Crystal record: Cr2NiSn3 (Cmmm)

Cr2NiSn3 was modelled from Fe2CoSn3 (Cmmm) by replacing Co by Ni, then replacing Fe by Cr.

r2SCAN: meta-GGA DFT, gave the structure
HSE06: hybrid DFT, relaxed for itself
PBEsol: plane-wave DFT, relaxed for itself

Computing times, on virtual CPUs of a shared AMD EPYC server
Method | k-points | One run
r2SCAN | 8×8×8 | 2.7 min on 1 CPU
PBEsol | 8×8×8 | 82 s on 1 CPU
r2SCAN (second run) | 8×8×8 | 86 s on 1 CPU
HSE06 | 7×7×7 | 92 s on 8 CPUs
PBEsol+DMFT (w2dynamics) | 8×8×8 | not given
One run is the wall time to compute the 6-atom cell from scratch, at fixed geometry with those k-points, plus any analysis of its bands, orbitals and charges, which differs between methods. DMFT's k-points and times are for primitive cells, which can have fewer atoms, and one run covers its bands and all the iterations of its loop.

r2SCAN tends to overstate a metal's moments. HSE06 tends to make a metal's bands too wide and its moments too large, so a GGA is often nearer to measurement. The density of states is a broadened average over interpolated bands, and can be 20% or more from the value at the Fermi level itself. Bulk Cr2NiSn3 was computed with parallel spins. At its relaxed geometry under PBEsol, the lower of two antiparallel starts ends within 15 meV per magnetic atom, so the true order is left open. That test may not hold for r2SCAN, which finds much larger moments.

Property | Method and value
Formation energy (eV/atom) | r2SCAN gives 0.055, PBEsol gives 0.102
Spin moment per atom (μB) | r2SCAN gives 1.03, HSE06 gives 1.29, PBEsol gives 0.83
Volume per atom (Å³) | r2SCAN gives 19.54, PBEsol gives 18.48
Density of states at E_F (states/eV per atom) | r2SCAN gives 0.46, HSE06 gives 0.37, PBEsol gives 0.83

It has no band gap in r2SCAN, and the states at the Fermi level are mainly Cr d, Sn p and Ni d. It has none in HSE06 either. Dynamical mean-field theory (PBEsol+DMFT in w2dynamics; U = 4.5 eV and J = 0.7 eV on Cr d; U = 8.5 eV and J = 0.93 eV on Ni d) describes the paramagnet at 600 K. Such results depend on U and J. The paramagnet is a bad metal, in which d electrons of Cr scatter too strongly to form quasiparticles, so it has no mass enhancement. It has unscreened d moments of up to 3.2 μB.

At 0 K, PBEsol finds it unstable against strain, though HSE06 finds no imaginary vibration at the zone centre. In r2SCAN it is unstable against its elements.

The crystal is orthorhombic (Cmmm). Its primitive cell in JSON:
{"lattice_angstrom": [[2.8551, -4.5839, 0.0], [2.8551, 4.5839, 0.0], [0.0, 0.0, 4.4782]], "species": ["Cr", "Cr", "Ni", "Sn", "Sn", "Sn"], "fractional": [[0.0, 0.5, 0.0], [0.5, 0.0, 0.0], [0.0, 0.0, 0.0], [0.5, 0.5, 0.0], [0.8333, 0.1667, 0.5], [0.1667, 0.8333, 0.5]]}